Ru3O4 (Fd-3m)

Ru3O4 was built from Fe3O4 (Fd-3m) by replacing Fe by Ru.

We optimised the atoms and lattice with plane-wave PBE in Quantum ESPRESSO, keeping the symmetry. For comparison we relaxed it with the machine-learned potential SevenNet-l3i5.

Computing times, on virtual CPUs of a shared server
Method | k-points | One run
PBE (Quantum ESPRESSO) | 6×6×6 | 1.9 min on 8 CPUs
SevenNet-l3i5 | n/a | 1.2 s on 1 CPU
One run is the wall time to compute the 14-atom cell from scratch, at fixed geometry with those k-points, plus any analysis of its bands, orbitals and charges, which differs between methods.

A machine-learned potential finds that this structure, once disturbed, distorts and gains at least 98 meV per atom. The density of states is a broadened average over interpolated bands, and can be 20% or more from the value at the Fermi level itself. PBE often misses the gap of magnetic compounds like this one. Bulk Ru3O4 was computed with one antiparallel order, which can lower its symmetry. At its relaxed geometry under PBE, the parallel order ends within 15 meV per magnetic atom, so the true order is left open.

The crystal is cubic (Fd-3m). Its primitive cell in extended XYZ format, in Å:
14
Lattice="0 4.3294 4.3294 4.3294 0 4.3294 4.3294 4.3294 0" pbc="T T T"
O 5.501 3.158 5.501
O 5.323 5.323 7.666
O 7.666 7.666 7.666
O 5.501 5.501 3.158
O 7.666 5.323 5.323
O 3.158 3.158 3.158
O 5.323 7.666 5.323
O 3.158 5.501 5.501
Ru 4.329 4.329 4.329
Ru 3.247 3.247 1.082
Ru 1.082 1.082 1.082
Ru 6.494 6.494 6.494
Ru 1.082 3.247 3.247
Ru 3.247 1.082 3.247

Formation energy (eV/atom): PBE gives −0.385
Spin moment per atom (μB): PBE gives 0.04
Volume per atom (Å³): PBE gives 11.59, SevenNet-l3i5 gives 11.63
Density of states within 0.4 eV of E_F (states/eV per atom): PBE gives 1.01

It has no band gap in PBE, and the states at the Fermi level are mainly Ru d.

At 0 K, SevenNet-l3i5 finds it unstable, with imaginary vibration at the zone centre (down to 154i cm⁻¹).